Relaxed structures: SiO2

Biaxial strain was applied to SiO2 in the (0001) plane. Positive strain is tensile. The atoms and the rest of the lattice relaxed, so that the only stress is the imposed one.

SiO2 (P3221), -0.8% biaxial strain in the (0001) plane, relaxed in PBE (VASP):
{"group": "P3_221", "cell": {"a": 4.989, "c": 5.526}, "sites": [["O", "6c", 0.1543, 0.7405, 0.5412], ["Si", "3a", 0, 0.4745, "1/3"]]}

SiO2 (P3221), +0.8% biaxial strain in the (0001) plane, relaxed in PBE (VASP):
{"group": "P3_221", "cell": {"a": 5.069, "c": 5.508}, "sites": [["O", "6c", 0.1681, 0.752, 0.5325], ["Si", "3a", 0, 0.4805, "1/3"]]}

SiO2 (P3221), +1.6% biaxial strain in the (0001) plane, relaxed in PBE (VASP):
{"group": "P3_221", "cell": {"a": 5.11, "c": 5.5}, "sites": [["O", "6c", 0.1765, 0.7593, 0.5266], ["Si", "3a", 0, 0.4843, "1/3"]]}

SiO2 (P3221), +1.6% biaxial strain in the (0001) plane, other dimensions held, relaxed in PBE (VASP):
{"group": "P3_221", "cell": {"a": 5.11, "c": 5.516}, "sites": [["O", "6c", 0.1784, 0.7612, 0.525], ["Si", "3a", 0, 0.4853, "1/3"]]}
